Relaxed structures: Ca2Pt3CuAs4

In Ca2Pt3CuAs4, one As atom in 12 (site 2 of 3) was replaced by Si or Pb. All runs used one cell of 30 atoms, in which the atoms and the lattice relaxed.

Ca2Pt3CuAs4 (C222), relaxed in r2SCAN:
{"group": "C222", "cell": {"a": 6.068, "b": 6.092, "c": 10.237}, "sites": [["As", "2c", 0, 0.5, 0.5], ["As", "2d", 0, 0, 0.5], ["As", "4k", 0.25, 0.25, 0.1335], ["Ca", "4k", 0.25, 0.25, 0.7569], ["Cu", "2b", 0, 0.5, 0], ["Pt", "2a", 0, 0, 0], ["Pt", "4k", 0.25, 0.25, 0.3729]]}

Ca2Pt3CuAs4 (C222), relaxed in PBEsol:
{"group": "C222", "cell": {"a": 6.018, "b": 6.041, "c": 10.221}, "sites": [["As", "2c", 0, 0.5, 0.5], ["As", "2d", 0, 0, 0.5], ["As", "4k", 0.25, 0.25, 0.1326], ["Ca", "4k", 0.25, 0.25, 0.7575], ["Cu", "2b", 0, 0.5, 0], ["Pt", "2a", 0, 0, 0], ["Pt", "4k", 0.25, 0.25, 0.3708]]}

Ca2Pt3CuAs4 (C222), relaxed in HSE06:
{"group": "C222", "cell": {"a": 6.049, "b": 6.068, "c": 10.28}, "sites": [["As", "2c", 0, 0.5, 0.5], ["As", "2d", 0, 0, 0.5], ["As", "4k", 0.25, 0.25, 0.1345], ["Ca", "4k", 0.25, 0.25, 0.7582], ["Cu", "2b", 0, 0.5, 0], ["Pt", "2a", 0, 0, 0], ["Pt", "4k", 0.25, 0.25, 0.3731]]}

Si substituting for As (site 2 of 3) in Ca2Pt3CuAs4 (C222), 1 in 12, relaxed in r2SCAN:
{"group": "C222", "cell": {"a": 6.046, "b": 18.099, "c": 10.284}, "sites": [["As", "2c", 0, 0.5, 0.5], ["As", "4h", 0, 0.1654, 0.5], ["As", "4h", 0, 0.3347, 0.5], ["As", "4k", 0.25, 0.25, 0.1329], ["As", "8l", 0.2499, 0.4176, 0.8649], ["Ca", "4k", 0.25, 0.25, 0.7568], ["Ca", "8l", 0.2488, 0.0831, 0.2419], ["Cu", "2b", 0, 0.5, 0], ["Cu", "4g", 0, 0.1656, 0], ["Pt", "2a", 0, 0, 0], ["Pt", "4g", 0, 0.3336, 0], ["Pt", "4k", 0.25, 0.25, 0.3711], ["Pt", "8l", 0.24, 0.0794, 0.6244], ["Si", "2d", 0, 0, 0.5]]}

Si substituting for As (site 2 of 3) in Ca2Pt3CuAs4 (C222), 1 in 12, relaxed in PBEsol:
{"group": "C222", "cell": {"a": 5.987, "b": 17.933, "c": 10.286}, "sites": [["As", "2c", 0, 0.5, 0.5], ["As", "4h", 0, 0.1658, 0.5], ["As", "4h", 0, 0.3348, 0.5], ["As", "4k", 0.25, 0.25, 0.1324], ["As", "8l", 0.2497, 0.0825, 0.8655], ["Ca", "4k", 0.25, 0.25, 0.758], ["Ca", "8l", 0.2491, 0.0831, 0.2412], ["Cu", "2b", 0, 0.5, 0], ["Cu", "4g", 0, 0.1659, 0], ["Pt", "2a", 0, 0, 0], ["Pt", "4g", 0, 0.3339, 0], ["Pt", "4k", 0.25, 0.25, 0.3691], ["Pt", "8l", 0.2402, 0.0798, 0.6271], ["Si", "2d", 0, 0, 0.5]]}

Si substituting for As (site 2 of 3) in Ca2Pt3CuAs4 (C222), 1 in 12, relaxed in HSE06:
{"group": "C222", "cell": {"a": 6.022, "b": 18.027, "c": 10.332}, "sites": [["As", "2c", 0, 0.5, 0.5], ["As", "4h", 0, 0.1653, 0.5], ["As", "4h", 0, 0.3349, 0.5], ["As", "4k", 0.25, 0.25, 0.1345], ["As", "8l", 0.2497, 0.0824, 0.8641], ["Ca", "4k", 0.25, 0.25, 0.7583], ["Ca", "8l", 0.2487, 0.0832, 0.2403], ["Cu", "2b", 0, 0.5, 0], ["Cu", "4g", 0, 0.1662, 0], ["Pt", "2a", 0, 0, 0], ["Pt", "4g", 0, 0.3331, 0], ["Pt", "4k", 0.25, 0.25, 0.3718], ["Pt", "8l", 0.2408, 0.0795, 0.6246], ["Si", "2d", 0, 0, 0.5]]}

Pb substituting for As (site 2 of 3) in Ca2Pt3CuAs4 (C222), 1 in 12, relaxed in r2SCAN:
{"group": "C222", "cell": {"a": 6.066, "b": 18.197, "c": 10.476}, "sites": [["As", "2c", 0, 0.5, 0.5], ["As", "4h", 0, 0.166, 0.5], ["As", "4h", 0, 0.3327, 0.5], ["As", "4k", 0.25, 0.25, 0.1379], ["As", "8l", 0.2474, 0.4153, 0.8727], ["Ca", "4k", 0.25, 0.25, 0.7588], ["Ca", "8l", 0.2497, 0.0836, 0.232], ["Cu", "2b", 0, 0.5, 0], ["Cu", "4g", 0, 0.1705, 0], ["Pb", "2d", 0, 0, 0.5], ["Pt", "2a", 0, 0, 0], ["Pt", "4g", 0, 0.3281, 0], ["Pt", "4k", 0.25, 0.25, 0.3737], ["Pt", "8l", 0.2299, 0.4113, 0.6414]]}

Pb substituting for As (site 2 of 3) in Ca2Pt3CuAs4 (C222), 1 in 12, relaxed in PBEsol:
{"group": "C222", "cell": {"a": 6.011, "b": 18.041, "c": 10.467}, "sites": [["As", "2c", 0, 0.5, 0.5], ["As", "4h", 0, 0.1663, 0.5], ["As", "4h", 0, 0.3324, 0.5], ["As", "4k", 0.25, 0.25, 0.1364], ["As", "8l", 0.2476, 0.4154, 0.873], ["Ca", "4k", 0.25, 0.25, 0.7603], ["Ca", "8l", 0.2493, 0.0836, 0.2322], ["Cu", "2b", 0, 0.5, 0], ["Cu", "4g", 0, 0.1697, 0], ["Pb", "2d", 0, 0, 0.5], ["Pt", "2a", 0, 0, 0], ["Pt", "4g", 0, 0.3288, 0], ["Pt", "4k", 0.25, 0.25, 0.3701], ["Pt", "8l", 0.2306, 0.4111, 0.6425]]}

Pb substituting for As (site 2 of 3) in Ca2Pt3CuAs4 (C222), 1 in 12, relaxed in HSE06:
{"group": "C222", "cell": {"a": 6.043, "b": 18.117, "c": 10.531}, "sites": [["As", "2c", 0, 0.5, 0.5], ["As", "4h", 0, 0.1666, 0.5], ["As", "4h", 0, 0.3327, 0.5], ["As", "4k", 0.25, 0.25, 0.1379], ["As", "8l", 0.2476, 0.4156, 0.8709], ["Ca", "4k", 0.25, 0.25, 0.7617], ["Ca", "8l", 0.2494, 0.0837, 0.2312], ["Cu", "2b", 0, 0.5, 0], ["Cu", "4g", 0, 0.1694, 0], ["Pb", "2d", 0, 0, 0.5], ["Pt", "2a", 0, 0, 0], ["Pt", "4g", 0, 0.3291, 0], ["Pt", "4k", 0.25, 0.25, 0.3732], ["Pt", "8l", 0.2306, 0.4111, 0.6407]]}
